Relaxed structures: SnWSe4

In SnWSe4, every Se atom was replaced by S or Te. Each began in the structure of SnWSe4, and the atoms and the lattice relaxed within its symmetry.

SnWS4 (P2/m), held on the lattice of SnWSe4, relaxed in rev-vdW-DF2 (VASP):
{"group": "P2/m", "cell": {"a": 5.799, "b": 3.587, "c": 6.929, "beta": 93.11}, "sites": [["S", "2m", 0.2393, 0, 0.2905], ["S", "2n", 0.2346, 0.5, 0.8618], ["Sn", "1f", 0, 0.5, 0.5], ["W", "1a", 0, 0, 0]]}
